Relaxed structures: YScSi2O7

One point defect at a time was put into YScSi2O7: O vacancy (site 2 of 4); O interstitial. The perfect cell has 33 atoms. Its lattice was held, and the atoms relaxed.

A neutral O vacancy (site 2 of 4) in YScSi2O7 (C2), 33-atom cell, relaxed in PBE (VASP):
32
Lattice="5.7616 0 4.651 4.3635 4.388 -4.6208 -4.3635 4.388 4.6208" pbc="T T T"
Si 5.444 4.408 -2.704
O 3.879 4.698 -2.288
Si 2.305 4.409 -1.895
O 6.262 4.399 -1.276
O 2.138 3.008 -1.043
O 1.877 5.704 -0.968
Sc 3.39 1.604 0.01
Y 3.363 7.048 0.067
O 1.49 1.299 0.963
O 4.87 5.682 0.995
O 4.607 2.996 1.056
O 1.237 7.392 1.071
O 0.506 4.327 1.287
O 7.272 4.379 1.316
Si 4.439 4.385 1.919
O 2.875 4.699 2.32
Si 1.3 4.388 2.719
O -1.482 4.33 3.299
O 5.262 4.347 3.332
O 1.158 3.006 3.606
O 0.886 5.692 3.642
O 4.526 7.422 3.63
Y 5.78 2.607 4.615
Sc 5.753 6.031 4.632
Y 2.417 7.003 4.631
Sc 2.327 1.613 4.666
O 3.644 2.972 5.617
O 3.901 5.659 5.6
O -0.498 4.416 5.979
Si 3.459 4.362 6.525
O 1.893 4.664 6.915
Si 0.29 4.551 7.48

A neutral O interstitial in YScSi2O7 (C2), 33-atom cell, relaxed in PBE (VASP):
34
Lattice="5.7616 0 4.651 4.3635 4.388 -4.6208 -4.3635 4.388 4.6208" pbc="T T T"
Si 5.448 4.361 -2.687
O 3.907 4.559 -2.174
Si 2.301 4.354 -1.916
O 6.307 4.381 -1.293
O 2.03 2.952 -1.096
O 1.907 5.661 -0.986
Sc 3.208 1.53 -0.073
Sc 0.076 6.043 0.048
Y 3.413 6.983 -0.003
O 1.388 1.249 0.949
O 4.878 5.68 1.002
O 1.313 7.364 1.081
O 3.707 3.123 1.245
O 0.641 4.387 1.342
O 7.365 4.358 1.259
O 5.234 3.067 1.394
Si 4.402 4.514 2.056
O 2.897 5.09 2.648
Si 1.327 4.506 2.819
O -1.535 4.293 3.298
O 5.235 4.487 3.461
O 4.302 1.315 3.639
O 1.223 3.082 3.645
O 4.642 7.43 3.584
O 0.752 5.773 3.719
Y 2.547 6.943 4.472
Sc 2.427 1.592 4.636
Y 5.749 2.675 4.634
O 3.66 3.005 5.646
O 3.977 5.709 5.662
O -0.522 4.365 5.922
Si 3.468 4.391 6.502
O 1.896 4.691 6.82
Si 0.353 4.424 7.31
